Relaxed structures: TaW3S4Se4

One point defect at a time was put into TaW3S4Se4: Se-on-S antisite (next to 1 Ta and 2 W); W vacancy (next to 4 S and 2 Se); Ta interstitial. The perfect cell has 24 atoms. Its lattice was held, and the atoms relaxed.

A neutral Se-on-S antisite (next to 1 Ta and 2 W) in TaW3S4Se4 (Imm2), 24-atom cell, relaxed in r2SCAN+D3(BJ):
24
Lattice="3.2731 0 -5.6634 3.2731 0 5.6634 -1.6366 -12.704 -2.8317" pbc="T T T"
Se 1.635 -11.049 -6.556
S 1.638 -7.843 -4.745
Se 1.636 -4.652 -4.744
S 3.273 -11.147 -3.772
Se 0 -11.026 -3.787
W 3.274 -6.341 -3.8
Se 3.27 -1.706 -3.719
Se 0 -8.036 -1.908
Se 3.273 -8.039 -1.913
S 0 -4.845 -1.913
S 3.273 -4.844 -1.913
W 3.331 -0.021 -1.816
W 1.638 -6.346 -0.969
W 4.909 -6.346 -0.969
S 1.637 -1.529 -0.96
Se 1.638 -11.05 -0.892
S 4.909 -1.608 -0.939
S 1.635 -7.843 0.918
Se 1.637 -4.65 0.918
Ta 1.635 -0.026 0.939
Ta 4.911 -0.027 0.9
W 3.273 -6.343 1.864
Se 3.276 -1.704 1.945
W 3.215 -0.021 3.849

A neutral Se-on-S antisite (next to 1 Ta and 2 W) in TaW3S4Se4 (Imm2), 24-atom cell, relaxed in rVV10:
24
Lattice="3.3221 0 -5.7475 3.3221 0 5.7475 -1.661 -12.82 -2.8738" pbc="T T T"
Se 1.66 -11.132 -6.643
S 1.662 -7.921 -4.827
Se 1.66 -4.673 -4.826
W 3.322 -6.398 -3.868
S 3.322 -11.252 -3.818
Se 0 -11.103 -3.829
Se 3.319 -1.743 -3.764
Se 3.322 -8.133 -1.953
S 0 -4.88 -1.952
S 3.322 -4.879 -1.953
Se 0 -8.128 -1.947
W 3.369 -0.023 -1.835
W 1.663 -6.402 -0.995
W 4.982 -6.402 -0.995
S 1.661 -1.559 -0.959
Se 1.662 -11.133 -0.896
S 4.983 -1.624 -0.943
S 1.66 -7.921 0.92
Se 1.662 -4.672 0.92
Ta 4.984 -0.029 0.938
Ta 1.66 -0.028 0.964
W 3.322 -6.4 1.88
Se 3.325 -1.742 1.983
W 3.276 -0.023 3.913

A neutral W vacancy (next to 4 S and 2 Se) in TaW3S4Se4 (Imm2), 24-atom cell, relaxed in r2SCAN+D3(BJ):
23
Lattice="3.2731 0 -5.6634 3.2731 0 5.6634 -1.6366 -12.704 -2.8317" pbc="T T T"
Se 1.637 -11.078 -6.533
S 1.636 -7.85 -4.761
Se 1.639 -4.658 -4.758
S 0.065 -11.126 -3.75
S 3.208 -11.126 -3.75
W 3.273 -6.353 -3.815
Se 3.273 -1.626 -3.702
Se -0.003 -8.044 -1.928
Se 3.275 -8.046 -1.926
S 0.001 -4.853 -1.927
S 3.272 -4.854 -1.929
W 3.273 0 -1.723
W 1.636 -6.355 -0.984
W 4.909 -6.351 -0.983
Se 1.637 -10.997 -0.901
S 1.702 -1.578 -0.919
S 4.845 -1.578 -0.919
S 1.637 -7.851 0.905
Se 1.634 -4.66 0.904
Ta 1.722 0 0.88
Ta 4.824 0 0.88
W 3.273 -6.349 1.848
Se 3.273 -1.707 1.931

A neutral W vacancy (next to 4 S and 2 Se) in TaW3S4Se4 (Imm2), 24-atom cell, relaxed in rVV10:
23
Lattice="3.3221 0 -5.7475 3.3221 0 5.7475 -1.661 -12.82 -2.8738" pbc="T T T"
Se 1.661 -11.164 -6.624
S 1.66 -7.929 -4.841
Se 1.663 -4.679 -4.838
W 3.322 -6.412 -3.881
S 0.065 -11.22 -3.797
S 3.258 -11.22 -3.797
Se 3.323 -1.656 -3.75
Se -0.003 -8.139 -1.966
Se 3.324 -8.141 -1.964
S 0.001 -4.889 -1.965
S 3.321 -4.891 -1.967
W 3.322 0 -1.745
W 1.661 -6.413 -1.008
W 4.983 -6.408 -1.007
Se 1.661 -11.086 -0.89
S 1.726 -1.6 -0.924
S 4.919 -1.6 -0.924
S 1.662 -7.931 0.909
Se 1.658 -4.681 0.908
Ta 1.747 0 0.897
Ta 4.898 0 0.898
W 3.322 -6.407 1.866
Se 3.322 -1.734 1.984

A neutral Ta interstitial in TaW3S4Se4 (Imm2), 24-atom cell, relaxed in r2SCAN+D3(BJ) (doubtful: the cells may differ in a second way, such as a distortion that only some of them made, so their differences needn't come from the stated change):
25
Lattice="3.2731 0 -5.6634 3.2731 0 5.6634 -1.6366 -12.704 -2.8317" pbc="T T T"
Se 2.417 -4.648 -5.152
S 2.39 -7.861 -5.145
Ta 0.786 -9.536 -4.32
W 0.785 -6.315 -4.173
W 4.058 -6.34 -4.2
S -0.845 -11.143 -3.466
S 2.417 -11.143 -3.467
Se 2.422 -1.704 -3.426
Se 0.785 -8.07 -2.258
Se 4.058 -8.04 -2.337
S 0.785 -4.838 -2.294
S 4.058 -4.826 -2.321
W 2.423 -0.004 -1.549
W 2.44 -6.344 -1.379
W 5.676 -6.344 -1.379
Se 4.059 -11.031 -0.673
S 0.787 -1.542 -0.656
S 4.057 -1.542 -0.656
Se 0.786 -10.995 -0.593
S 2.454 -7.861 0.519
Se 2.427 -4.647 0.512
Ta 0.818 -0.021 1.233
Ta 4.027 -0.021 1.232
W 0.786 -12.68 1.289
Se 2.423 -1.722 2.267

A neutral Ta interstitial in TaW3S4Se4 (Imm2), 24-atom cell, relaxed in rVV10 (doubtful: the cells may differ in a second way, such as a distortion that only some of them made, so their differences needn't come from the stated change):
25
Lattice="3.3221 0 -5.7475 3.3221 0 5.7475 -1.661 -12.82 -2.8738" pbc="T T T"
S 2.433 -7.92 -5.218
Se 2.451 -4.657 -5.221
Ta 0.797 -9.619 -4.387
W 0.797 -6.364 -4.223
W 4.119 -6.374 -4.239
S -0.86 -11.251 -3.524
S 2.455 -11.25 -3.524
Se 2.459 -1.752 -3.483
Se 4.119 -8.122 -2.363
Se 0.797 -8.162 -2.266
S 0.797 -4.857 -2.324
S 4.118 -4.835 -2.344
W 2.459 -0.019 -1.579
W 2.482 -6.38 -1.401
W 5.756 -6.38 -1.402
Se 4.12 -11.131 -0.699
S 0.801 -1.582 -0.674
S 4.117 -1.581 -0.674
Se 0.798 -11.094 -0.608
S 2.483 -7.921 0.53
Se 2.465 -4.656 0.527
Ta 0.834 -0.041 1.244
Ta 4.083 -0.04 1.244
W 0.798 -12.816 1.299
Se 2.459 -1.776 2.294
